Relaxed structures: Ga

Films of Ga with (010) faces were cut to different thicknesses. Each has the bulk's composition, and bare surfaces. The in-plane lattice was held at the bulk's, and all atoms relaxed.

Ga (Cmcm), relaxed in r2SCAN:
{"group": "Cmcm", "cell": {"a": 2.787, "b": 7.905, "c": 3.286}, "sites": [["Ga", "4c", 0, 0.1348, 0.75]]}

Ga (Cmcm), relaxed in PBEsol:
{"group": "Cmcm", "cell": {"a": 2.778, "b": 7.954, "c": 3.247}, "sites": [["Ga", "4c", 0, 0.1345, 0.75]]}

Ga (Cmcm), relaxed in r2SCAN+D3(BJ):
{"group": "Cmcm", "cell": {"a": 2.768, "b": 7.848, "c": 3.261}, "sites": [["Ga", "4c", 0, 0.1348, 0.75]]}

The (010) surface of Ga (Cmcm), 4.0 Å film, relaxed in r2SCAN:
2
Lattice="3.2864 0 0 0 2.787 0 0 0 14.8505" pbc="T T F"
Ga 0.822 0 6.404
Ga 2.465 1.394 8.446

The (010) surface of Ga (Cmcm), 4.0 Å film, relaxed in PBEsol:
2
Lattice="3.2465 0 0 0 2.7781 0 0 0 14.8505" pbc="T T F"
Ga 0.812 0 6.396
Ga 2.435 1.389 8.454

The (010) surface of Ga (Cmcm), 4.0 Å film, relaxed in r2SCAN+D3(BJ):
2
Lattice="3.2603 0 0 0 2.7685 0 0 0 14.8505" pbc="T T F"
Ga 0.815 0 6.392
Ga 2.445 1.384 8.459

The (010) surface of Ga (Cmcm), 8.0 Å film, relaxed in r2SCAN:
4
Lattice="3.2864 0 0 0 2.787 0 0 0 18.8552" pbc="T T F"
Ga 0.822 0 6.403
Ga 2.465 1.394 8.376
Ga 0.822 1.394 10.48
Ga 2.465 0 12.452

The (010) surface of Ga (Cmcm), 8.0 Å film, relaxed in PBEsol:
4
Lattice="3.2465 0 0 0 2.7781 0 0 0 18.8552" pbc="T T F"
Ga 0.812 0 6.395
Ga 2.435 1.389 8.373
Ga 0.812 1.389 10.482
Ga 2.435 0 12.46

The (010) surface of Ga (Cmcm), 8.0 Å film, relaxed in r2SCAN+D3(BJ):
4
Lattice="3.2603 0 0 0 2.7685 0 0 0 18.8552" pbc="T T F"
Ga 0.815 0 6.398
Ga 2.445 1.384 8.376
Ga 0.815 1.384 10.479
Ga 2.445 0 12.457

The (010) surface of Ga (Cmcm), 12.0 Å film, relaxed in r2SCAN:
6
Lattice="3.2864 0 0 0 2.787 0 0 0 22.8599" pbc="T T F"
Ga 0.822 0 6.393
Ga 2.465 1.394 8.34
Ga 0.822 1.394 10.471
Ga 2.465 0 12.389
Ga 0.822 0 14.52
Ga 2.465 1.394 16.467

The (010) surface of Ga (Cmcm), 12.0 Å film, relaxed in PBEsol:
6
Lattice="3.2465 0 0 0 2.7781 0 0 0 22.8599" pbc="T T F"
Ga 0.812 0 6.36
Ga 2.435 1.389 8.316
Ga 0.812 1.389 10.462
Ga 2.435 0 12.398
Ga 0.812 0 14.544
Ga 2.435 1.389 16.5

The (010) surface of Ga (Cmcm), 12.0 Å film, relaxed in r2SCAN+D3(BJ):
6
Lattice="3.2603 0 0 0 2.7685 0 0 0 22.8599" pbc="T T F"
Ga 0.815 0 6.391
Ga 2.445 1.384 8.349
Ga 0.815 1.384 10.478
Ga 2.445 0 12.382
Ga 0.815 0 14.511
Ga 2.445 1.384 16.469

The (010) surface of Ga (Cmcm), 16.0 Å film, relaxed in r2SCAN:
8
Lattice="3.2864 0 0 0 2.787 0 0 0 26.8647" pbc="T T F"
Ga 0.822 0 6.367
Ga 2.465 1.394 8.362
Ga 0.822 1.394 10.496
Ga 2.465 0 12.365
Ga 0.822 0 14.499
Ga 2.465 1.394 16.369
Ga 0.822 1.394 18.502
Ga 2.465 0 20.498

The (010) surface of Ga (Cmcm), 16.0 Å film, relaxed in PBEsol:
8
Lattice="3.2465 0 0 0 2.7781 0 0 0 26.8647" pbc="T T F"
Ga 0.812 0 6.362
Ga 2.435 1.389 8.362
Ga 0.812 1.389 10.5
Ga 2.435 0 12.366
Ga 0.812 0 14.499
Ga 2.435 1.389 16.365
Ga 0.812 1.389 18.502
Ga 2.435 0 20.503

The (010) surface of Ga (Cmcm), 16.0 Å film, relaxed in r2SCAN+D3(BJ):
8
Lattice="3.2603 0 0 0 2.7685 0 0 0 26.8647" pbc="T T F"
Ga 0.815 0 6.384
Ga 2.445 1.384 8.387
Ga 0.815 1.384 10.513
Ga 2.445 0 12.371
Ga 0.815 0 14.493
Ga 2.445 1.384 16.351
Ga 0.815 1.384 18.478
Ga 2.445 0 20.481
